Relaxed structures: SbTaS2Se2

A uniaxial stress strained SbTaS2Se2 along [11-20]. Positive strain is tensile. Indices refer to the conventional cell of the ordered crystal (P-6m2). The atoms and the rest of the lattice relaxed, so that the only stress is the imposed one.

SbTaS2Se2 (P-6m2), -1% uniaxial strain along [11-20], relaxed in PBE+D3(BJ) (VASP):
{"group": "Amm2", "cell": {"a": 12.446, "b": 3.453, "c": 6.058}, "sites": [["S", "4c", 0.1387, 0, 0.335], ["Sb", "2a", 0, 0, 0.6678], ["Se", "4c", 0.3661, 0, 0.6649], ["Ta", "2b", 0.5, 0, 0.3325]]}

SbTaS2Se2 (P-6m2), -0.5% uniaxial strain along [11-20], relaxed in PBE+D3(BJ) (VASP):
{"group": "Amm2", "cell": {"a": 12.434, "b": 3.47, "c": 6.049}, "sites": [["S", "4c", 0.1387, 0, 0.334], ["Sb", "2a", 0, 0, 0.6671], ["Se", "4c", 0.3661, 0, 0.6659], ["Ta", "2b", 0.5, 0, 0.333]]}

SbTaS2Se2 (P-6m2), +0.5% uniaxial strain along [11-20], relaxed in PBE+D3(BJ) (VASP):
{"group": "Amm2", "cell": {"a": 12.407, "b": 3.505, "c": 6.032}, "sites": [["S", "4c", 0.1388, 0, 0.6675], ["Sb", "2a", 0, 0, 0.3339], ["Se", "4c", 0.3662, 0, 0.3324], ["Ta", "2b", 0.5, 0, 0.6662]]}

SbTaS2Se2 (P-6m2), +1% uniaxial strain along [11-20], relaxed in PBE+D3(BJ) (VASP):
{"group": "Amm2", "cell": {"a": 12.394, "b": 3.522, "c": 6.023}, "sites": [["S", "4c", 0.1388, 0, 0.6683], ["Sb", "2a", 0, 0, 0.3344], ["Se", "4c", 0.3662, 0, 0.3316], ["Ta", "2b", 0.5, 0, 0.6658]]}

SbTaS2Se2 (P-6m2), +1% uniaxial strain along [11-20], other dimensions held, relaxed in PBE+D3(BJ) (VASP):
{"group": "Amm2", "cell": {"a": 12.412, "b": 3.522, "c": 6.041}, "sites": [["S", "4c", 0.1386, 0, 0.6676], ["Sb", "2a", 0, 0, 0.3339], ["Se", "4c", 0.3665, 0, 0.3323], ["Ta", "2b", 0.5, 0, 0.6663]]}
